Tetragonal Cs3Cu2I from first principles

This crystal was modelled from Cs3Au2I (P4/mmm) by replacing Au by Cu.

Method
r2SCAN: meta-GGA DFT (VASP), gave the structure
HSE06: hybrid DFT (VASP), relaxed for itself
PBEsol: plane-wave DFT (VASP), relaxed for itself

Computing times, on virtual CPUs of a shared Intel Xeon server
Method | k-points | One run
r2SCAN (VASP) | 6×6×2 | not given
PBEsol (VASP) | 6×6×2 | not given
SCAN (GPAW) | 6×6×2 | 4.3 min on 2 CPUs
HSE06 (VASP) | 5×5×2 | not given
One run is the wall time to compute the 6-atom cell from scratch, at fixed geometry with those k-points, plus any analysis of its bands, orbitals and charges, which differs between methods. Semilocal runs correct the energies, forces and stresses of HSE06 (VASP) for a coarse k-mesh, and a single run's time leaves them out.

Spin-orbit coupling is left out of the properties listed below, though the crystal holds I. The formation energy's elemental references include the I2 molecule. The HSE06 k-mesh is coarse, which can put its gap about 0.1 eV off.

Structure
The crystal is tetragonal (P4/mmm). Its primitive cell in fractional coordinates:
a, b, c = 4.587, 4.587, 12.438 Å; α, β, γ = 90°, 90°, 90°
I 0.5 0.5 0.5
Cs 0 0 0
Cs 0 0 0.315
Cs 0 0 0.685
Cu 0.5 0.5 0.1
Cu 0.5 0.5 0.9

Stability
At 0 K, PBEsol finds no imaginary vibration at the zone centre, though the machine-learned potential MACE-MPA-0+D3(BJ) finds a vibration that is very soft or unstable.

Properties
Band gap (eV): r2SCAN gives 0.07, HSE06 gives 0.05, PBEsol gives 0.00
Formation energy (eV/atom): r2SCAN gives −0.296, HSE06 gives −0.294, PBEsol gives −0.196
Volume per atom (Å³): r2SCAN gives 43.62, HSE06 gives 46.52, PBEsol gives 40.25
Bulk modulus (GPa): r2SCAN gives 10, PBEsol gives 11
Shear modulus (GPa): r2SCAN gives 5, PBEsol gives 6
Debye temperature from elasticity (K): r2SCAN gives 100, PBEsol gives 109

Local-orbital LDA in the program SIESTA disagrees on the volume per atom, giving 36.28 Å³. VdW-DF2 in the program VASP has no result, as it relaxes the crystal to another structure.